Relaxed structures: Si2N2O

The amount of Sb in Si2N2O was varied, by putting it in place of one O atom in cells of 60, 40 and 20 atoms. In each cell the atoms and the lattice relaxed.

Sb substituting for O in Si2N2O (Cmc21), 8.33% Sb, spin-polarized, relaxed in HSE06:
60
Lattice="9.0528 0 0 -4.5264 8.2686 0.0257 0 0.0302 9.7093" pbc="T T T"
O 0 1.417 0.049
Si -1.951 6.33 0.037
Si 1.951 6.33 0.037
O 4.526 3.747 0.15
Sb 0 7.63 0.662
N 2.518 2.015 0.78
N 6.535 2.015 0.78
N -2.125 4.789 0.78
N 2.125 4.789 0.78
N -2.993 7.544 0.78
N 2.993 7.544 0.78
Si -1.606 4.684 2.418
Si 1.606 4.684 2.418
Si 2.927 1.93 2.451
Si 6.126 1.93 2.451
Si -3.016 7.438 2.502
Si 3.016 7.438 2.502
O 0 4.428 2.554
O 4.526 1.771 2.738
O 4.526 7.136 3.019
N 2.003 0.674 3.183
N 7.05 0.674 3.183
N 2.482 3.427 3.207
N 6.57 3.427 3.207
N -2.004 6.194 3.175
N 2.004 6.194 3.175
Si 1.595 0.83 4.849
Si 7.458 0.83 4.849
Si 2.927 3.583 4.863
Si 6.125 3.583 4.863
Si -1.593 6.333 4.851
Si 1.593 6.333 4.851
O 0 1.11 5.074
O 4.526 3.862 5.067
O 0 6.609 5.056
N 2.522 2.071 5.615
N 6.531 2.071 5.615
N -1.998 4.83 5.621
N 1.998 4.83 5.621
N -2.496 7.594 5.618
N 2.496 7.594 5.618
Si 2.927 1.908 7.28
Si 6.125 1.908 7.28
Si -1.61 4.685 7.3
Si 1.61 4.685 7.3
Si -2.937 7.452 7.269
Si 2.936 7.452 7.269
O 4.526 1.663 7.485
O 0 4.519 7.523
O 4.526 7.26 7.451
N 2.48 3.393 8.048
N 6.573 3.393 8.048
N 2.039 0.647 8.058
N 7.014 0.647 8.058
N -2.167 6.138 8.053
N 2.167 6.138 8.053
Si 1.513 0.87 9.698
Si 7.54 0.87 9.698
Si 2.936 3.525 9.702
Si 6.116 3.525 9.702

Sb substituting for O in Si2N2O (Cmc21), 8.33% Sb, spin-polarized, relaxed in PBEsol:
60
Lattice="9.0836 0 0 -4.5418 8.2855 0.0265 0 0.0312 9.7223" pbc="T T T"
Si -1.931 6.353 0.038
Si 1.931 6.353 0.038
O 0 1.445 0.067
O 4.542 3.784 0.171
N 2.544 2.012 0.772
N 6.54 2.012 0.772
N -2.112 4.797 0.771
N 2.112 4.797 0.771
N -3.015 7.554 0.77
N 3.015 7.554 0.77
Sb 0 7.658 0.752
Si -1.607 4.692 2.417
Si 1.607 4.692 2.417
Si 2.94 1.933 2.452
Si 6.144 1.933 2.452
Si -3.031 7.452 2.498
Si 3.031 7.452 2.498
O 0 4.418 2.581
O 4.542 1.768 2.77
O 4.542 7.134 3.037
N 1.998 0.679 3.178
N 7.086 0.679 3.178
N 2.499 3.438 3.204
N 6.584 3.438 3.204
N -2.004 6.211 3.172
N 2.004 6.211 3.172
Si 1.597 0.835 4.853
Si 7.486 0.835 4.853
Si 2.941 3.593 4.866
Si 6.143 3.593 4.866
Si -1.597 6.35 4.855
Si 1.597 6.35 4.855
O 0 1.131 5.095
O 4.542 3.891 5.088
O 0 6.644 5.072
N 2.541 2.073 5.615
N 6.542 2.073 5.615
N -1.995 4.839 5.622
N 1.995 4.839 5.622
N -2.515 7.607 5.619
N 2.515 7.607 5.619
Si 2.941 1.909 7.287
Si 6.143 1.909 7.287
Si -1.611 4.691 7.307
Si 1.611 4.691 7.307
Si -2.948 7.463 7.278
Si 2.948 7.463 7.278
O 4.542 1.642 7.513
O 0 4.498 7.543
O 4.542 7.242 7.477
N 2.033 0.65 8.062
N 7.05 0.65 8.062
N 2.501 3.403 8.051
N 6.582 3.403 8.051
N -2.149 6.157 8.059
N 2.149 6.157 8.059
Si 1.514 0.873 9.71
Si 7.569 0.873 9.71
Si 2.95 3.538 9.712
Si 6.134 3.538 9.712

Sb substituting for O in Si2N2O (Cmc21), 8.33% Sb, spin-polarized, relaxed in r2SCAN:
60
Lattice="9.0561 0 0 -4.528 8.2686 0.0254 0 0.0299 9.7088" pbc="T T T"
Si -1.95 6.33 0.035
Si 1.95 6.33 0.035
O 0 1.427 0.056
O 4.528 3.754 0.158
Sb 0 7.637 0.643
N 2.522 2.013 0.779
N 6.534 2.013 0.779
N -2.12 4.787 0.779
N 2.12 4.787 0.779
N -3 7.542 0.777
N 3 7.542 0.777
Si -1.606 4.683 2.418
Si 1.606 4.683 2.418
Si 2.928 1.93 2.451
Si 6.128 1.93 2.451
Si -3.019 7.437 2.5
Si 3.019 7.437 2.5
O 0 4.418 2.563
O 4.528 1.762 2.745
O 4.528 7.126 3.026
N 1.996 0.677 3.18
N 7.06 0.677 3.18
N 2.491 3.43 3.205
N 6.565 3.43 3.205
N -1.999 6.197 3.173
N 1.999 6.197 3.173
Si 1.595 0.831 4.849
Si 7.461 0.831 4.849
Si 2.93 3.584 4.863
Si 6.127 3.584 4.863
Si -1.593 6.334 4.85
Si 1.593 6.334 4.85
O 0 1.117 5.081
O 4.528 3.872 5.076
O 0 6.619 5.062
N 2.529 2.068 5.612
N 6.527 2.068 5.612
N -1.991 4.827 5.618
N 1.991 4.827 5.618
N -2.504 7.591 5.614
N 2.504 7.591 5.614
Si 2.929 1.908 7.279
Si 6.127 1.908 7.279
Si -1.61 4.684 7.299
Si 1.61 4.684 7.299
Si -2.939 7.452 7.267
Si 2.939 7.452 7.267
O 4.528 1.655 7.491
O 0 4.512 7.53
O 4.528 7.252 7.456
N 2.487 3.395 8.045
N 6.569 3.395 8.045
N -2.166 6.139 8.049
N 2.166 6.139 8.049
N 2.032 0.65 8.055
N 7.024 0.65 8.055
Si 1.511 0.87 9.698
Si 7.545 0.87 9.698
Si 2.938 3.524 9.701
Si 6.119 3.524 9.701

Sb substituting for O in Si2N2O (Cmc21), 25% Sb, spin-polarized, relaxed in HSE06:
20
Lattice="0 -5.5155 -0.0408 -4.7011 2.7216 -4.8117 4.7011 2.7216 -4.8117" pbc="T T T"
Si -1.577 -0.935 -7.184
Si 1.577 -0.935 -7.184
O 0 -1.007 -6.723
N -2.324 0.489 -6.505
N 2.324 0.489 -6.505
N -2.522 3.268 -6.476
N 2.522 3.268 -6.476
Si -3.158 -2.039 -4.906
Si 3.158 -2.039 -4.906
Si -2.041 0.732 -4.819
Si 2.041 0.732 -4.819
Sb 0 1.998 -4.277
N -2.233 -0.822 -4.09
N 2.233 -0.822 -4.09
N -3.074 1.936 -4.062
N 3.074 1.936 -4.062
Si -1.635 -0.896 -2.485
Si 1.635 -0.896 -2.485
O 0 -0.907 -2.328
O 0 -4.257 -0.113

Sb substituting for O in Si2N2O (Cmc21), 25% Sb, spin-polarized, relaxed in PBEsol:
20
Lattice="0 -5.5244 -0.0429 -4.7114 2.7242 -4.8179 4.7114 2.7242 -4.8179" pbc="T T T"
Si -1.578 -0.945 -7.197
Si 1.578 -0.945 -7.197
O 0 -1.025 -6.712
N -2.322 0.484 -6.519
N 2.322 0.484 -6.519
N -2.525 3.265 -6.486
N 2.525 3.265 -6.486
Si -3.166 -2.044 -4.916
Si 3.166 -2.044 -4.916
Si -2.027 0.738 -4.828
Si 2.027 0.738 -4.828
Sb 0 2.039 -4.268
N -2.223 -0.829 -4.106
N 2.223 -0.829 -4.106
N -3.093 1.932 -4.073
N 3.093 1.932 -4.073
Si -1.638 -0.904 -2.491
Si 1.638 -0.904 -2.491
O 0 -0.912 -2.312
O 0 -4.239 -0.113

Sb substituting for O in Si2N2O (Cmc21), 25% Sb, spin-polarized, relaxed in r2SCAN:
20
Lattice="0 -5.5195 -0.0401 -4.7047 2.7243 -4.8134 4.7047 2.7243 -4.8134" pbc="T T T"
Si -1.578 -0.935 -7.186
Si 1.578 -0.935 -7.186
O 0 -1.005 -6.719
N -2.327 0.49 -6.508
N 2.327 0.49 -6.508
N -2.525 3.273 -6.479
N 2.525 3.273 -6.479
Si -3.162 -2.04 -4.907
Si 3.162 -2.04 -4.907
Si -2.045 0.731 -4.821
Si 2.045 0.731 -4.821
Sb 0 2.001 -4.284
N -2.235 -0.824 -4.09
N 2.235 -0.824 -4.09
N -3.082 1.936 -4.065
N 3.082 1.936 -4.065
Si -1.637 -0.896 -2.485
Si 1.637 -0.896 -2.485
O 0 -0.906 -2.323
O 0 -4.253 -0.114
